Relaxed structures: Ba2GeSi

One point defect at a time was put into Ba2GeSi: Ge-on-Si antisite; Ba vacancy (next to 8 Ba, 4 Ge and 3 Si); Ba interstitial. The perfect cell has 28 atoms. Its lattice was held, and the atoms relaxed.

A neutral Ge-on-Si antisite in Ba2GeSi (Amm2), 28-atom cell, relaxed in PBEsol (GPAW):
28
Lattice="4.1682 -7.4761 5.9903 -4.1682 7.4761 5.9903 -8.3364 -2.492 5.9903" pbc="T T T"
Ba -4.17 -2.494 4.312
Ba -0.013 -2.501 4.312
Ba -4.168 2.492 4.309
Si 2.085 -4.98 5.26
Si -6.251 0.001 5.257
Si -2.093 -0.001 5.261
Ge 0 -4.984 6.729
Ge -4.17 0 6.724
Ge -0.033 -0.001 6.74
Ge -4.166 4.984 6.724
Ba 2.092 -7.471 7.675
Ba -6.252 -2.492 7.653
Ba -2.092 -2.497 7.675
Ba -6.247 2.487 7.673
Ba -2.089 2.497 7.673
Ba -4.158 -4.991 10.301
Ba -8.347 0.007 10.301
Ba -4.156 0.008 10.303
Ge -6.252 -2.492 11.197
Si -10.422 2.491 11.247
Si -2.076 -2.491 11.251
Si -6.253 2.488 11.251
Ge -4.167 -7.473 12.715
Ge -4.135 -2.491 12.73
Ge -8.338 2.489 12.715
Ba -6.253 -4.978 13.655
Ba -6.252 -0.006 13.655
Ba -8.334 -2.49 16.292

A neutral Ba vacancy (next to 8 Ba, 4 Ge and 3 Si) in Ba2GeSi (Amm2), 28-atom cell, relaxed in PBEsol (GPAW):
27
Lattice="4.1682 -7.4761 5.9903 -4.1682 7.4761 5.9903 -8.3364 -2.492 5.9903" pbc="T T T"
Ba -1.977 0.016 1.655
Ba 0.054 -2.414 4.265
Ba -4.256 -2.495 4.447
Si 2.072 -4.98 5.209
Si -6.279 0.148 5.231
Si -2.085 -0.006 5.265
Ge 0 -4.984 6.674
Ge -4.189 0.067 6.682
Ge -4.147 4.917 6.682
Ge -0.046 -0.038 6.82
Ba -2.191 -2.508 7.645
Ba -6.256 2.517 7.678
Ba -2.081 2.467 7.678
Ba 0 -4.984 10.243
Ba -4.271 -4.868 10.229
Ba -8.234 -0.116 10.229
Ba -4.223 -0.078 10.255
Si -10.394 2.344 11.221
Si -6.24 2.488 11.2
Si -2.083 -2.486 11.255
Si -6.252 -2.492 11.428
Ge -4.186 -7.352 12.655
Ge -8.319 2.368 12.655
Ge -4.122 -2.454 12.81
Ba -6.264 -5.007 13.694
Ba -6.24 0.023 13.694
Ba -8.248 -2.489 16.428

A neutral Ba interstitial in Ba2GeSi (Amm2), 28-atom cell, relaxed in PBEsol (GPAW):
29
Lattice="4.1682 -7.4761 5.9903 -4.1682 7.4761 5.9903 -8.3364 -2.492 5.9903" pbc="T T T"
Ba -2.042 0.039 1.692
Ba -4.126 2.524 4.258
Ba -0.356 -2.549 4.605
Si 2.065 -4.899 5.162
Si -6.204 0.023 5.19
Si -2.132 -0.023 5.19
Ge -4.168 0 6.645
Ge -0.015 -5.035 6.749
Ge 0.024 -0.049 6.679
Ge -4.23 5.009 6.694
Ba -6.265 -2.176 7.509
Ba -2.072 2.176 7.509
Ba -2.159 -2.508 7.736
Ba -6.178 2.508 7.736
Ba -6.252 -4.984 8.817
Ba -8.379 4.952 10.248
Ba -8.351 -0.059 10.26
Ba -4.168 0 10.289
Ba -3.813 -4.927 10.595
Si -6.233 -2.577 11.152
Si -2.05 -2.381 11.256
Si -6.287 2.381 11.256
Si -10.421 2.492 11.3
Ge -4.192 -7.427 12.669
Ge -4.153 -2.441 12.739
Ge -8.275 2.467 12.684
Ba -6.252 -4.984 13.675
Ba -6.294 -0.039 13.673
Ba -8.322 -2.433 16.25
